Trigonal Sc2Te3 from first principles

The starting structure is a calculated one from the Alexandria database (agm002313707).

Method
The geometry is from PBEsol (our DFT code, 420 eV cutoff) under symmetry constraints. Single-point runs followed with the hybrid HSE06 (our DFT code). Values from the machine-learned potential PET-OMat-S and r2SCAN (our DFT code) follow a separate relaxation.

Computing times, on virtual CPUs of a shared AMD EPYC server
Method | k-points | One run
PBEsol (our DFT code) | 4×4×4 | 22 s on 1 CPU
r2SCAN (our DFT code) | 4×4×4 | 17 s on 1 CPU
SCAN+rVV10 (VASP) | 4×4×4 | not given
HISS (our DFT code) | 2×2×2 | 56 s on 1 CPU
HSE06 (our DFT code) | 2×2×2 | 43 s on 1 CPU
PET-OMat-S | n/a | under 1 s on 1 CPU
One run is the wall time to compute the 10-atom cell from scratch, at fixed geometry with those k-points, plus any analysis of its bands, orbitals and charges, which differs between methods. Semilocal runs correct the energies, forces and stresses of HISS (our DFT code) and HSE06 (our DFT code) for a coarse k-mesh, and a single run's time leaves them out.

Spin-orbit coupling is left out of the properties listed below, though the crystal holds Te. The HSE06 k-mesh is coarse, which can put its gap about 0.05 eV off.

Properties
Property | PBEsol | HSE06 | PET-OMat-S | r2SCAN
Band gap (eV) | 0.16 | 0.85 | n/a | 0.66
Formation energy (eV/atom) | −1.194 | n/a | −1.195 | −1.423
Volume per atom (Å³) | 29.17 | n/a | 30.70 | 30.52
Bulk modulus (GPa) | 52 | n/a | 49 | 52
Harmonic-mean electron mass (m_e) | n/a | 0.528 | n/a | n/a
Harmonic-mean hole mass (m_e) | n/a | 0.18 | n/a | 0.19
Shear modulus (GPa) | 25 | n/a | 22 | 26
Debye temperature from elasticity (K) | 231 | n/a | 221 | 240

The hybrid HISS in our DFT code disagrees on the band gap, giving 1.15 eV.

Stability
At 0 K, PBEsol finds no imaginary vibration at the zone centre.

Structure
data_Sc2Te3
_symmetry_space_group_name_H-M 'R-3c'
_symmetry_Int_Tables_number 167
_cell_length_a 7.144
_cell_length_b 7.144
_cell_length_c 19.798
_cell_angle_alpha 90
_cell_angle_beta 90
_cell_angle_gamma 120
loop_
_atom_site_label
_atom_site_fract_x
_atom_site_fract_y
_atom_site_fract_z
Sc1 0 0 0.1621
Te1 0 0.3252 0.25

Sc has 6 Te at 2.87 to 2.90 Å.